Monoclinic HfTi2Co3Ge2Si from first principles

This crystal was derived from Ti3Co3Ge2Si (P-6; itself made from TiCoGe by substitution) by replacing 33.3% of the Ti by Hf in an ordered pattern.

PBEsol: plane-wave DFT (our DFT code), gave the structure
MACE-MPA-0: machine-learned potential, relaxed for itself
r2SCAN: meta-GGA DFT (VASP), at the PBEsol geometry

Computing times, on virtual CPUs of a shared Intel Xeon (Granite Rapids) server
Method | k-points | One run
PBEsol (our DFT code) | 6×6×8 | 72 s on 6 CPUs
r2SCAN (VASP) | 6×6×8 | not given
MACE-MPA-0 | n/a | under 1 s on 1 CPU
One run is the wall time to compute the 9-atom cell from scratch, at fixed geometry with those k-points, plus any analysis of its bands, orbitals and charges, which differs between methods.

The density of states is a broadened average over interpolated bands, and can be 20% or more from the value at the Fermi level itself. The properties listed below are for a state with no moment on Co.

The crystal is monoclinic, Pm (No. 6), with a = 6.058 Å, b = 3.767 Å, c = 6.126 Å, β = 119.5°. Its sites are Si 1a (0.669, 0, 0.345); Hf 1b (0.570, 1/2, 0.004); Ti 1b (0.436, 1/2, 0.433), 1b (0.991, 1/2, 0.562); Co 1a (0.250, 0, 0.010), 1a (0.761, 0, 0.755), 1a (0.988, 0, 0.236); Ge 1a (0.323, 0, 0.654), 1b (0.012, 1/2, 0.000).

Property | Method and value
Formation energy (eV/atom) | PBEsol gives −0.736, MACE-MPA-0 gives −0.672
Volume per atom (Å³) | PBEsol gives 13.52, MACE-MPA-0 gives 14.04
Bulk modulus (GPa) | MACE-MPA-0 gives 178
Density of states within 0.4 eV of E_F (states/eV per atom) | PBEsol gives 0.72, r2SCAN gives 0.65

It has no band gap in PBEsol, and the states at the Fermi level are mainly Co d and Ti d.

At 0 K, MACE-MPA-0 finds it unstable, with imaginary vibration in a supercell of 72 atoms (down to 29i cm⁻¹).